Relaxed structures: Ir2Ni5Ga

In Ir2Ni5Ga, one Ga atom in 4 was replaced by Al, Zn or Ge. All runs used one cell of 32 atoms, in which the atoms and the lattice relaxed.

Ir2Ni5Ga (Fmmm), relaxed in r2SCAN:
{"group": "Fmmm", "cell": {"a": 5.175, "b": 7.127, "c": 10.272}, "sites": [["Ga", "4b", 0, 0, 0.5], ["Ir", "8i", 0, 0, 0.2437], ["Ni", "4a", 0, 0, 0], ["Ni", "16j", 0.25, 0.25, 0.1237]]}

Al substituting for Ga in Ir2Ni5Ga (Fmmm), 1 in 4, relaxed in r2SCAN:
{"group": "Immm", "cell": {"a": 7.134, "b": 10.259, "c": 10.344}, "sites": [["Al", "2a", 0, 0, 0], ["Ga", "2c", 0, 0, 0.5], ["Ga", "4j", 0, 0.5, 0.2497], ["Ir", "4g", 0, 0.2541, 0], ["Ir", "4h", 0, 0.256, 0.5], ["Ir", "8l", 0, 0.2432, 0.2497], ["Ni", "2b", 0, 0.5, 0.5], ["Ni", "2d", 0, 0.5, 0], ["Ni", "4i", 0, 0, 0.2489], ["Ni", "16o", 0.2496, 0.3762, 0.1249], ["Ni", "16o", 0.2497, 0.3765, 0.3751]]}

Al substituting for Ga in Ir2Ni5Ga (Fmmm), 1 in 4, relaxed in PBEsol:
{"group": "Immm", "cell": {"a": 7.134, "b": 10.22, "c": 10.299}, "sites": [["Al", "2a", 0, 0, 0], ["Ga", "2c", 0, 0, 0.5], ["Ga", "4j", 0, 0.5, 0.2497], ["Ir", "4g", 0, 0.2541, 0], ["Ir", "4h", 0, 0.2557, 0.5], ["Ir", "8l", 0, 0.2435, 0.2498], ["Ni", "2b", 0, 0.5, 0.5], ["Ni", "2d", 0, 0.5, 0], ["Ni", "4i", 0, 0, 0.2491], ["Ni", "16o", 0.2497, 0.3758, 0.125], ["Ni", "16o", 0.2497, 0.376, 0.3751]]}

Zn substituting for Ga in Ir2Ni5Ga (Fmmm), 1 in 4, relaxed in r2SCAN:
{"group": "Immm", "cell": {"a": 7.124, "b": 10.266, "c": 10.35}, "sites": [["Ga", "2c", 0, 0, 0.5], ["Ga", "4j", 0, 0.5, 0.25], ["Ir", "4g", 0, 0.2567, 0], ["Ir", "4h", 0, 0.2568, 0.5], ["Ir", "8l", 0, 0.243, 0.2496], ["Ni", "2b", 0, 0.5, 0.5], ["Ni", "2d", 0, 0.5, 0], ["Ni", "4i", 0, 0, 0.2504], ["Ni", "16o", 0.2498, 0.3762, 0.3748], ["Ni", "16o", 0.25, 0.1238, 0.375], ["Zn", "2a", 0, 0, 0]]}

Zn substituting for Ga in Ir2Ni5Ga (Fmmm), 1 in 4, relaxed in PBEsol:
{"group": "Immm", "cell": {"a": 7.126, "b": 10.222, "c": 10.303}, "sites": [["Ga", "2c", 0, 0, 0.5], ["Ga", "4j", 0, 0.5, 0.25], ["Ir", "4g", 0, 0.2562, 0], ["Ir", "4h", 0, 0.2564, 0.5], ["Ir", "8l", 0, 0.2435, 0.2497], ["Ni", "2b", 0, 0.5, 0.5], ["Ni", "2d", 0, 0.5, 0], ["Ni", "4i", 0, 0, 0.2504], ["Ni", "16o", 0.2499, 0.3758, 0.3749], ["Ni", "16o", 0.25, 0.3758, 0.125], ["Zn", "2a", 0, 0, 0]]}

Ge substituting for Ga in Ir2Ni5Ga (Fmmm), 1 in 4, relaxed in r2SCAN:
{"group": "Immm", "cell": {"a": 7.119, "b": 10.287, "c": 10.345}, "sites": [["Ga", "2c", 0, 0, 0.5], ["Ga", "4j", 0, 0.5, 0.2503], ["Ge", "2a", 0, 0, 0], ["Ir", "4g", 0, 0.2567, 0], ["Ir", "4h", 0, 0.2559, 0.5], ["Ir", "8l", 0, 0.2448, 0.2505], ["Ni", "2b", 0, 0.5, 0.5], ["Ni", "2d", 0, 0.5, 0], ["Ni", "4i", 0, 0, 0.2495], ["Ni", "16o", 0.2492, 0.1233, 0.1246], ["Ni", "16o", 0.2498, 0.1233, 0.3749]]}

Ge substituting for Ga in Ir2Ni5Ga (Fmmm), 1 in 4, relaxed in PBEsol:
{"group": "Immm", "cell": {"a": 7.121, "b": 10.243, "c": 10.3}, "sites": [["Ga", "2a", 0, 0, 0], ["Ga", "4j", 0, 0.5, 0.2498], ["Ge", "2c", 0, 0, 0.5], ["Ir", "4g", 0, 0.2556, 0], ["Ir", "4h", 0, 0.2562, 0.5], ["Ir", "8l", 0, 0.245, 0.2496], ["Ni", "2b", 0, 0.5, 0.5], ["Ni", "2d", 0, 0.5, 0], ["Ni", "4i", 0, 0, 0.2507], ["Ni", "16o", 0.2494, 0.1237, 0.3754], ["Ni", "16o", 0.2498, 0.1237, 0.125]]}
